Hf3Sn3O2 (P-62m)

This crystal was derived from Zr3O (P6322) by making a 1 + 1 superlattice of Zr and Hf (0001) planes, then replacing Zr by Sn.

Method
PBEsol: plane-wave DFT (VASP), gave the structure
MACE-MPA-0: machine-learned potential, relaxed for itself

Computing times, on virtual CPUs of a shared server
Method | k-points | One run
PBEsol (VASP) | 7×8×8 | 2.3 min on 1 CPU
SCAN (VASP) | 7×8×8 | 3.5 min on 2 CPUs
MACE-MPA-0 | n/a | under 1 s on 1 CPU
One run is the wall time to compute the 8-atom cell from scratch, at fixed geometry with those k-points, plus any analysis of its bands, orbitals and charges, which differs between methods.

An atom moved by 1.1 Å as the cell relaxed, so its bonds may not be those that it was built with. The cell's proportions changed by 32% as it relaxed. The density of states is a broadened average over interpolated bands, and can be 20% or more from the value at the Fermi level itself.

Properties
Formation energy (eV/atom): PBEsol gives −1.306, MACE-MPA-0 gives −1.415
Volume per atom (Å³): PBEsol gives 19.36, MACE-MPA-0 gives 20.05
Bulk modulus (GPa): MACE-MPA-0 gives 110
Density of states within 0.4 eV of E_F (states/eV per atom): PBEsol gives 0.55

It has no band gap in PBEsol, and the states at the Fermi level are mainly Hf d and Sn p. Local-orbital PBEsol in the program CP2K has no result, as it relaxes the crystal to another structure.

Stability
At 0 K, MACE-MPA-0 finds no imaginary vibration in a supercell of 64 atoms.

Structure
Hexagonal, P-62m (No. 189), with a = 6.355 Å, c = 4.427 Å
O 2d (1/3, 2/3, 1/2)
Hf 3g (0, 0.6364, 1/2)
Sn 3f (0, 0.2782, 0)